Relaxed structures: GaP

One point defect at a time was put into GaP: Ga vacancy; P interstitial; H interstitial. The perfect cell has 28 atoms. Its lattice was held, and the atoms relaxed.

GaP (R-3m), relaxed in LDA (VASP):
{"group": "R-3m", "cell": {"a": 3.799, "c": 18.917}, "sites": [["Ga", "6c", 0, 0, 0.436], ["P", "6c", 0, 0, 0.0581]]}

A neutral Ga vacancy in GaP (R-3m), 28-atom cell, relaxed in LDA (VASP):
{"group": "R3", "cell": {"a": 10.051, "c": 18.917}, "sites": [["Ga", "3a", 0, 0, 0.6964], ["Ga", "9b", 0.0404, 0.2356, 0.3915], ["Ga", "9b", 0.0479, 0.2465, 0.5197], ["Ga", "9b", 0.1472, 0.7239, 0.8527], ["Ga", "9b", 0.1494, 0.7133, 0.7242], ["P", "3a", 0, 0, 0.23], ["P", "3a", 0, 0, 0.3456], ["P", "9b", 0.0432, 0.2156, 0.8916], ["P", "9b", 0.0478, 0.2367, 0.0068], ["P", "9b", 0.1347, 0.7158, 0.3451], ["P", "9b", 0.1419, 0.7137, 0.2279]]}

A neutral P interstitial in GaP (R-3m), 28-atom cell, spin-polarized, relaxed in LDA (VASP):
29
Lattice="3.7987 4.3864 6.3057 -5.6981 1.0966 6.3057 1.8994 -5.483 6.3057" pbc="T T T"
P 0.193 -0.115 2.296
P 0.06 -2.2 5.149
P -1.854 1.066 5.148
P 1.925 1.065 5.117
P 1.067 -4.988 6.8
P -0.057 -2.099 7.342
P -1.874 1.113 7.332
P 1.901 1.1 7.303
Ga -1.87 -3.282 8.237
Ga 3.744 0.017 8.194
Ga 0.004 0.061 8.225
Ga -1.93 3.254 8.246
Ga 1.849 -3.074 8.284
Ga -3.536 -0.162 8.312
Ga 1.742 3.19 8.299
Ga -1.806 -3.275 10.63
Ga 0.052 -0.033 10.649
Ga 3.779 0.006 10.567
Ga -1.837 3.187 10.635
Ga 1.925 -3.254 10.677
Ga -3.654 -0.082 10.708
Ga 1.902 3.234 10.698
P 1.939 -1.091 11.545
P 0.029 2.132 11.543
P -1.805 -1.143 11.565
P -1.883 -1.103 13.736
P 1.838 -1.088 13.735
P -0.003 2.119 13.719
P 0.059 -0.041 17.555

A neutral H interstitial in GaP (R-3m), 28-atom cell, relaxed in LDA (VASP):
29
Lattice="3.7987 4.3864 6.3057 -5.6981 1.0966 6.3057 1.8994 -5.483 6.3057" pbc="T T T"
P -0.109 0.055 1.058
Ga 1.844 -1.07 4.785
P -0.109 -2.2 5.233
P -1.948 1.134 5.169
P 1.843 1.185 5.234
P -0.061 -2.18 7.429
P 1.838 1.133 7.429
P -1.9 1.154 7.364
Ga -3.853 0.024 7.812
Ga 1.857 -3.255 8.247
Ga -0.051 0.009 8.248
Ga 3.729 0.03 8.248
Ga -1.949 -3.279 8.258
Ga -1.945 3.325 8.258
Ga 1.831 3.318 8.259
H -3.859 0.031 9.451
Ga 1.839 -3.25 10.644
Ga -0.041 0.023 10.644
Ga 3.733 0.015 10.644
Ga -1.967 -3.275 10.655
Ga -1.94 3.311 10.655
Ga 1.841 3.331 10.656
P -1.9 -1.101 11.538
P 1.844 -1.071 11.502
P -0.049 2.208 11.474
P -1.941 -1.071 13.734
P 1.845 -1.072 13.706
P -0.053 2.155 13.67
P -0.069 0.026 17.78
